Relaxed structures: MnAl12

Films of MnAl12 with (001) faces were cut to different thicknesses. Each has the bulk's composition, and bare surfaces. The in-plane lattice was held at the bulk's, and all atoms relaxed.

The (001) surface of MnAl12 (Im-3), 3.7 Å film, spin-polarized, relaxed in r2SCAN (VASP):
13
Lattice="7.409 0 0 0 7.409 0 0 0 15.8995" pbc="T T F"
Al 1.328 0 6.569
Al 6.081 0 6.569
Al 3.705 1.355 6.602
Al 3.705 6.054 6.602
Al 1.482 2.341 7.95
Al 5.927 2.341 7.95
Mn 3.705 3.705 7.95
Al 1.482 5.068 7.95
Al 5.927 5.068 7.95
Al 1.328 0 9.331
Al 6.081 0 9.331
Al 3.705 1.355 9.297
Al 3.705 6.054 9.297

The (001) surface of MnAl12 (Im-3), 3.7 Å film, spin-polarized, relaxed in PBEsol (Quantum ESPRESSO):
13
Lattice="7.4174 0 0 0 7.4174 0 0 0 15.8995" pbc="T T F"
Al 1.328 0 6.571
Al 6.09 0 6.571
Al 3.709 1.408 6.601
Al 3.709 6.009 6.601
Al 1.488 2.373 7.95
Al 5.929 2.373 7.95
Mn 3.709 3.709 7.95
Al 1.488 5.045 7.95
Al 5.929 5.045 7.95
Al 1.328 0 9.329
Al 6.09 0 9.329
Al 3.709 1.408 9.299
Al 3.709 6.009 9.299

The (001) surface of MnAl12 (Im-3), 7.4 Å film, relaxed in r2SCAN (VASP):
26
Lattice="7.409 0 0 0 7.409 0 0 0 19.6119" pbc="T T F"
Al 1.327 0 6.683
Al 6.082 0 6.683
Al 3.705 1.478 6.709
Al 3.705 5.931 6.709
Al 1.471 2.388 7.881
Al 5.938 2.388 7.881
Al 1.471 5.021 7.881
Al 5.938 5.021 7.881
Mn 3.705 3.705 8.101
Al 1.39 0 9.415
Al 6.019 0 9.415
Al 3.705 1.466 9.413
Al 3.705 5.943 9.413
Al 0 2.239 10.199
Al 2.315 3.705 10.197
Al 5.094 3.705 10.197
Al 0 5.17 10.199
Mn 0 0 11.511
Al 2.233 1.317 11.731
Al 5.176 1.317 11.731
Al 2.233 6.092 11.731
Al 5.176 6.092 11.731
Al 0 2.227 12.903
Al 2.378 3.705 12.929
Al 5.031 3.705 12.929
Al 0 5.182 12.903

The (001) surface of MnAl12 (Im-3), 7.4 Å film, relaxed in PBEsol (Quantum ESPRESSO):
26
Lattice="7.4174 0 0 0 7.4174 0 0 0 19.6119" pbc="T T F"
Al 1.325 0 6.678
Al 6.092 0 6.678
Al 3.709 1.495 6.702
Al 3.709 5.923 6.702
Al 1.464 2.393 7.872
Al 5.953 2.393 7.872
Al 1.464 5.024 7.872
Al 5.953 5.024 7.872
Mn 3.709 3.709 8.111
Al 1.388 0 9.409
Al 6.029 0 9.409
Al 3.709 1.464 9.411
Al 3.709 5.953 9.411
Al 0 2.244 10.201
Al 2.321 3.709 10.203
Al 5.097 3.709 10.203
Al 0 5.173 10.201
Mn 0 0 11.501
Al 2.244 1.315 11.74
Al 5.173 1.315 11.74
Al 2.244 6.102 11.74
Al 5.173 6.102 11.74
Al 0 2.214 12.91
Al 2.384 3.709 12.934
Al 5.034 3.709 12.934
Al 0 5.203 12.91

The (001) surface of MnAl12 (Im-3), 11.1 Å film, relaxed in r2SCAN (VASP):
39
Lattice="7.409 0 0 0 7.409 0 0 0 23.3244" pbc="T T F"
Al 1.323 0 6.681
Al 6.086 0 6.681
Al 3.705 1.504 6.7
Al 3.705 5.905 6.7
Al 1.47 2.378 7.916
Al 5.939 2.378 7.916
Al 1.47 5.031 7.916
Al 5.939 5.031 7.916
Mn 3.705 3.705 8.121
Al 1.39 0 9.432
Al 6.019 0 9.432
Al 3.705 1.459 9.401
Al 3.705 5.95 9.401
Al 2.323 3.705 10.238
Al 5.086 3.705 10.238
Al 0 2.246 10.276
Al 0 5.163 10.276
Mn 0 0 11.662
Al 2.229 1.367 11.662
Al 5.18 1.367 11.662
Al 2.229 6.042 11.662
Al 5.18 6.042 11.662
Al 0 2.246 13.048
Al 0 5.163 13.048
Al 2.323 3.705 13.086
Al 5.086 3.705 13.086
Al 1.39 0 13.892
Al 6.019 0 13.892
Al 3.705 1.459 13.923
Al 3.705 5.95 13.923
Mn 3.705 3.705 15.204
Al 1.47 2.378 15.408
Al 5.939 2.378 15.408
Al 1.47 5.031 15.408
Al 5.939 5.031 15.408
Al 1.323 0 16.643
Al 6.086 0 16.643
Al 3.705 1.504 16.624
Al 3.705 5.905 16.624

The (001) surface of MnAl12 (Im-3), 11.1 Å film, relaxed in PBEsol (Quantum ESPRESSO):
39
Lattice="7.4174 0 0 0 7.4174 0 0 0 23.3244" pbc="T T F"
Al 1.328 0 6.676
Al 6.089 0 6.676
Al 3.709 1.537 6.675
Al 3.709 5.88 6.675
Al 1.463 2.383 7.906
Al 5.955 2.383 7.906
Al 1.463 5.034 7.906
Al 5.955 5.034 7.906
Mn 3.709 3.709 8.121
Al 1.386 0 9.428
Al 6.031 0 9.428
Al 3.709 1.456 9.388
Al 3.709 5.962 9.388
Al 2.331 3.709 10.239
Al 5.087 3.709 10.239
Al 0 2.255 10.279
Al 0 5.163 10.279
Mn 0 0 11.662
Al 2.24 1.365 11.662
Al 5.177 1.365 11.662
Al 2.24 6.053 11.662
Al 5.177 6.053 11.662
Al 0 2.255 13.045
Al 0 5.163 13.045
Al 2.331 3.709 13.085
Al 5.087 3.709 13.085
Al 1.386 0 13.897
Al 6.031 0 13.897
Al 3.709 1.456 13.937
Al 3.709 5.962 13.937
Mn 3.709 3.709 15.204
Al 1.463 2.383 15.419
Al 5.955 2.383 15.419
Al 1.463 5.034 15.419
Al 5.955 5.034 15.419
Al 1.328 0 16.649
Al 6.089 0 16.649
Al 3.709 1.537 16.649
Al 3.709 5.88 16.649
